Relaxed structures: SrMnO3

A uniaxial stress strained SrMnO3 along [1-100]. Positive strain is tensile. Indices refer to the conventional cell of the ordered crystal (P63/mmc). The atoms and the rest of the lattice relaxed, so that the only stress is the imposed one.

SrMnO3 (P63/mmc), +0.8% uniaxial strain along [1-100], spin-polarized, not the ground state, relaxed in PBEsol (VASP):
{"group": "Cmcm", "cell": {"a": 5.41, "b": 9.467, "c": 9.046}, "sites": [["Mn", "8f", 0, 0.3336, 0.1133], ["O", "4b", 0, 0.5, 0], ["O", "4c", 0, 0.1815, 0.25], ["O", "8d", 0.25, 0.25, 0], ["O", "8g", 0.2302, 0.4097, 0.25], ["Sr", "4a", 0, 0, 0], ["Sr", "4c", 0, 0.3333, 0.75]]}

SrMnO3 (P63/mmc), +1.6% uniaxial strain along [1-100], spin-polarized, not the ground state, relaxed in PBEsol (VASP):
{"group": "Cmcm", "cell": {"a": 5.399, "b": 9.542, "c": 9.034}, "sites": [["Mn", "8f", 0, 0.3339, 0.1132], ["O", "4b", 0, 0.5, 0], ["O", "4c", 0, 0.1829, 0.25], ["O", "8d", 0.25, 0.25, 0], ["O", "8g", 0.2308, 0.4095, 0.25], ["Sr", "4a", 0, 0, 0], ["Sr", "4c", 0, 0.3331, 0.75]]}

SrMnO3 (P63/mmc), +2.4% uniaxial strain along [1-100], spin-polarized, not the ground state, relaxed in PBEsol (VASP):
{"group": "Cmcm", "cell": {"a": 5.388, "b": 9.617, "c": 9.021}, "sites": [["Mn", "8f", 0, 0.3342, 0.113], ["O", "4b", 0, 0.5, 0], ["O", "4c", 0, 0.1842, 0.25], ["O", "8d", 0.25, 0.25, 0], ["O", "8g", 0.2313, 0.4093, 0.25], ["Sr", "4a", 0, 0, 0], ["Sr", "4c", 0, 0.3329, 0.75]]}

SrMnO3 (P63/mmc), +2.4% uniaxial strain along [1-100], other dimensions held, spin-polarized, not the ground state, relaxed in PBEsol (VASP):
{"group": "Cmcm", "cell": {"a": 5.422, "b": 9.617, "c": 9.061}, "sites": [["Mn", "8f", 0, 0.334, 0.113], ["O", "4b", 0, 0.5, 0], ["O", "4c", 0, 0.1842, 0.25], ["O", "8d", 0.25, 0.25, 0], ["O", "8g", 0.2297, 0.4089, 0.25], ["Sr", "4a", 0, 0, 0], ["Sr", "4c", 0, 0.3329, 0.75]]}
